Relaxed structures: SrCo2As2

One point defect at a time was put into SrCo2As2: Co vacancy; As vacancy. The perfect cell has 25 atoms. Its lattice was held, and the atoms relaxed.

A neutral Co vacancy in SrCo2As2 (I4/mmm), 25-atom cell, spin-polarized, relaxed in PBEsol (VASP):
{"group": "I-4", "cell": {"a": 8.741, "c": 11.429}, "sites": [["As", "4e", 0, 0, 0.3568], ["As", "8g", 0.0924, 0.3144, 0.157], ["As", "8g", 0.0971, 0.3012, 0.8578], ["Co", "2d", 0, 0.5, 0.75], ["Co", "8g", 0.1037, 0.8068, 0.2497], ["Co", "8g", 0.1062, 0.8022, 0.7517], ["Sr", "2a", 0, 0, 0], ["Sr", "8g", 0.1012, 0.3009, 0.4985]]}

A neutral As vacancy in SrCo2As2 (I4/mmm), 25-atom cell, spin-polarized, relaxed in PBEsol (VASP):
{"group": "I4", "cell": {"a": 8.741, "c": 11.429}, "sites": [["As", "2a", 0, 0, 0.2362], ["As", "8c", 0.0989, 0.2977, 0.7469], ["As", "8c", 0.1049, 0.3003, 0.4554], ["Co", "4b", 0, 0.5, 0.3512], ["Co", "8c", 0.0963, 0.8005, 0.3487], ["Co", "8c", 0.0994, 0.8014, 0.8502], ["Sr", "2a", 0, 0, 0.5999], ["Sr", "8c", 0.0998, 0.2989, 0.1002]]}
